Relaxed structures: ZnSe

In ZnSe, every Se atom was replaced by S or Te. Each began in the structure of ZnSe, and the atoms and the lattice relaxed within its symmetry.

ZnSe (R3m), relaxed in BLYP (VASP):
{"group": "R3m", "cell": {"a": 4.133, "c": 40.612}, "sites": [["Se", "3a", 0, 0, 0.3541], ["Se", "3a", 0, 0, 0.5208], ["Se", "3a", 0, 0, 0.7707], ["Se", "3a", 0, 0, 0.9376], ["Zn", "3a", 0, 0, 0], ["Zn", "3a", 0, 0, 0.4165], ["Zn", "3a", 0, 0, 0.5834], ["Zn", "3a", 0, 0, 0.8332]]}

ZnTe (R3m), relaxed in BLYP (VASP):
{"group": "R3m", "cell": {"a": 4.464, "c": 43.926}, "sites": [["Te", "3a", 0, 0, 0.3541], ["Te", "3a", 0, 0, 0.5209], ["Te", "3a", 0, 0, 0.7707], ["Te", "3a", 0, 0, 0.9377], ["Zn", "3a", 0, 0, 0.4164], ["Zn", "3a", 0, 0, 0.5834], ["Zn", "3a", 0, 0, 0.8332], ["Zn", "3a", 0, 0, 0]]}

ZnS (R3m), held on the lattice of ZnSe, relaxed in r2SCAN (our DFT code):
{"group": "R3m", "cell": {"a": 4.003, "c": 39.337}, "sites": [["S", "3a", 0, 0, 0.0625], ["S", "3a", 0, 0, 0.2293], ["S", "3a", 0, 0, 0.4792], ["S", "3a", 0, 0, 0.6459], ["Zn", "3a", 0, 0, 0.1667], ["Zn", "3a", 0, 0, 0.4167], ["Zn", "3a", 0, 0, 0.5834], ["Zn", "3a", 0, 0, 0]]}

ZnS (R3m), held on the lattice of ZnSe, relaxed in LDA (SIESTA):
{"group": "R3m", "cell": {"a": 3.944, "c": 38.591}, "sites": [["S", "3a", 0, 0, 0.3541], ["S", "3a", 0, 0, 0.5207], ["S", "3a", 0, 0, 0.7707], ["S", "3a", 0, 0, 0.9374], ["Zn", "3a", 0, 0, 0.4167], ["Zn", "3a", 0, 0, 0.5834], ["Zn", "3a", 0, 0, 0.8334], ["Zn", "3a", 0, 0, 0]]}
